Crystal record: Fe3PbSi2 (P-6m2)

This crystal was modelled from FeSn (P6/mmm) by replacing 33.3% of the Sn by Pb in an ordered pattern, then replacing Sn by Si.

The geometry is from r2SCAN (our DFT code, 500 eV cutoff) under symmetry constraints. Values from the hybrid HSE06 (our DFT code) and PBEsol (our DFT code) follow a separate relaxation.

Computing times, on virtual CPUs of a shared AMD EPYC server
Method | k-points | One run
r2SCAN (our DFT code) | 8×8×8 | 85 s on 1 CPU
PBEsol (our DFT code) | 8×8×8 | 84 s on 1 CPU
r2SCAN+rVV10 (our DFT code) | 8×8×8 | 56 s on 1 CPU
HSE06 (our DFT code) | 7×7×7 | 2.1 min on 8 CPUs
RPA@PBEsol (VASP) | n/a | not given
PBEsol+DMFT (w2dynamics) | 10×10×10 | not given
One run is the wall time to compute the 6-atom cell from scratch, at fixed geometry with those k-points, plus any analysis of its bands, orbitals and charges, which differs between methods. The RPA's time for a cell covers about twenty starts of its program, on the primitive cell and several k-meshes, which count as one run. DMFT's k-points and times are for primitive cells, which can have fewer atoms, and one run covers its bands and all the iterations of its loop.

r2SCAN tends to overstate a metal's moments. HSE06 tends to make a metal's bands too wide and its moments too large, so a GGA is often nearer to measurement. Bulk Fe3PbSi2 was computed with parallel spins. At its relaxed geometry under PBEsol, the lower of two antiparallel starts ends within 15 meV per magnetic atom, so the true order is left open. That test may not hold for r2SCAN, which finds much larger moments.

Method | Formation energy (eV/atom) | Spin moment per atom (μB) | Volume per atom (Å³) | Bulk modulus (GPa)
r2SCAN | 0.182 | 1.17 | 15.87 | n/a
HSE06 | 0.192 | 1.34 | 16.62 | n/a
PBEsol | 0.029 | 0.69 | 14.76 | 153

It has no band gap in r2SCAN, and the states at the Fermi level are mainly Fe d and Si p. It has none in HSE06 either. Dynamical mean-field theory (PBEsol+DMFT in w2dynamics; U = 6.6 eV and J = 0.82 eV on Fe d) describes the paramagnet at 600 K. Such results depend on U and J. The paramagnet is a metal whose quasiparticles are damped, so its mass enhancement is rough. It has a mass enhancement of 3.3 and unscreened d moments of up to 1.3 μB.

At 0 K, r2SCAN finds no imaginary vibration at the zone centre. In r2SCAN it is unstable against its elements. The RPA's numerical error is about 5 meV per atom in a crystal with a clear gap and 15 in one without (40 in a magnetic metal), or at times three times that, so it doesn't resolve smaller differences. Its formation energies count from magnetic elements whose own energies can be 0.1 to 0.2 eV per atom off. In RPA@PBEsol (VASP), at the r2SCAN geometry and so with some strain energy, this crystal's formation energy from the elements is 0.138 eV/atom.

The crystal is hexagonal (P-6m2). Its primitive cell in JSON:
{"lattice_angstrom": [[2.5125, 4.3518, 0.0], [-5.0251, 0.0, 0.0], [0.0, 0.0, 4.355]], "species": ["Fe", "Fe", "Fe", "Si", "Si", "Pb"], "fractional": [[0.0191, 0.5096, 0.0], [0.4904, 0.9809, 0.0], [0.4904, 0.5096, 0.0], [0.0, 0.0, 0.0], [0.3333, 0.6667, 0.5], [0.6667, 0.3333, 0.5]]}